Relaxed structures: Ba2AuAs

In Ba2AuAs, every Ba atom was replaced by Ca or Sr. Each began in the structure of Ba2AuAs, and the atoms and the lattice relaxed within its symmetry.

Ba2AuAs (Fm-3m), relaxed in MS0 (VASP):
{"group": "Fm-3m", "cell": {"a": 7.982}, "sites": [["As", "4b", 0, 0, 0.5], ["Au", "4a", 0, 0, 0], ["Ba", "8c", 0.25, 0.25, 0.25]]}

Ba2AuAs (Fm-3m), relaxed in WC (SIESTA):
{"group": "Fm-3m", "cell": {"a": 7.824}, "sites": [["As", "4b", 0, 0, 0.5], ["Au", "4a", 0, 0, 0], ["Ba", "8c", 0.25, 0.25, 0.25]]}

Ca2AuAs (Fm-3m), relaxed in HSE06 (our DFT code):
{"group": "Fm-3m", "cell": {"a": 7.259}, "sites": [["As", "4b", 0, 0, 0.5], ["Au", "4a", 0, 0, 0], ["Ca", "8c", 0.25, 0.25, 0.25]]}

Ca2AuAs (Fm-3m), relaxed in LDA (Quantum ESPRESSO):
{"group": "Fm-3m", "cell": {"a": 7.042}, "sites": [["As", "4b", 0, 0, 0.5], ["Au", "4a", 0, 0, 0], ["Ca", "8c", 0.25, 0.25, 0.25]]}

Ca2AuAs (Fm-3m), relaxed in MS0 (VASP):
{"group": "Fm-3m", "cell": {"a": 7.251}, "sites": [["As", "4b", 0, 0, 0.5], ["Au", "4a", 0, 0, 0], ["Ca", "8c", 0.25, 0.25, 0.25]]}

Ca2AuAs (Fm-3m), relaxed in WC (SIESTA):
{"group": "Fm-3m", "cell": {"a": 7.159}, "sites": [["As", "4b", 0, 0, 0.5], ["Au", "4a", 0, 0, 0], ["Ca", "8c", 0.25, 0.25, 0.25]]}

Sr2AuAs (Fm-3m), relaxed in HSE06 (our DFT code):
{"group": "Fm-3m", "cell": {"a": 7.632}, "sites": [["As", "4b", 0, 0, 0.5], ["Au", "4a", 0, 0, 0], ["Sr", "8c", 0.25, 0.25, 0.25]]}

Sr2AuAs (Fm-3m), relaxed in MS0 (VASP):
{"group": "Fm-3m", "cell": {"a": 7.633}, "sites": [["As", "4b", 0, 0, 0.5], ["Au", "4a", 0, 0, 0], ["Sr", "8c", 0.25, 0.25, 0.25]]}

Sr2AuAs (Fm-3m), relaxed in WC (SIESTA):
{"group": "Fm-3m", "cell": {"a": 7.51}, "sites": [["As", "4b", 0, 0, 0.5], ["Au", "4a", 0, 0, 0], ["Sr", "8c", 0.25, 0.25, 0.25]]}

Sr2AuAs (Fm-3m), held on the lattice of Ba2AuAs, relaxed in HSE06 (our DFT code):
{"group": "Fm-3m", "cell": {"a": 7.995}, "sites": [["As", "4b", 0, 0, 0.5], ["Au", "4a", 0, 0, 0], ["Sr", "8c", 0.25, 0.25, 0.25]]}

Sr2AuAs (Fm-3m), held on the lattice of Ba2AuAs, relaxed in PBEsol (our DFT code):
{"group": "Fm-3m", "cell": {"a": 7.839}, "sites": [["As", "4b", 0, 0, 0.5], ["Au", "4a", 0, 0, 0], ["Sr", "8c", 0.25, 0.25, 0.25]]}

Sr2AuAs (Fm-3m), held on the lattice of Ba2AuAs, relaxed in r2SCAN (our DFT code):
{"group": "Fm-3m", "cell": {"a": 7.983}, "sites": [["As", "4b", 0, 0, 0.5], ["Au", "4a", 0, 0, 0], ["Sr", "8c", 0.25, 0.25, 0.25]]}

Sr2AuAs (Fm-3m), held on the lattice of Ba2AuAs, relaxed in LDA (Quantum ESPRESSO):
{"group": "Fm-3m", "cell": {"a": 7.76}, "sites": [["As", "4b", 0, 0, 0.5], ["Au", "4a", 0, 0, 0], ["Sr", "8c", 0.25, 0.25, 0.25]]}

Sr2AuAs (Fm-3m), held on the lattice of Ba2AuAs, relaxed in MS0 (VASP):
{"group": "Fm-3m", "cell": {"a": 7.982}, "sites": [["As", "4b", 0, 0, 0.5], ["Au", "4a", 0, 0, 0], ["Sr", "8c", 0.25, 0.25, 0.25]]}

Sr2AuAs (Fm-3m), held on the lattice of Ba2AuAs, relaxed in r2SCAN+D3(BJ) (GPAW):
{"group": "Fm-3m", "cell": {"a": 7.955}, "sites": [["As", "4b", 0, 0, 0.5], ["Au", "4a", 0, 0, 0], ["Sr", "8c", 0.25, 0.25, 0.25]]}

Sr2AuAs (Fm-3m), held on the lattice of Ba2AuAs, relaxed in WC (SIESTA):
{"group": "Fm-3m", "cell": {"a": 7.824}, "sites": [["As", "4b", 0, 0, 0.5], ["Au", "4a", 0, 0, 0], ["Sr", "8c", 0.25, 0.25, 0.25]]}
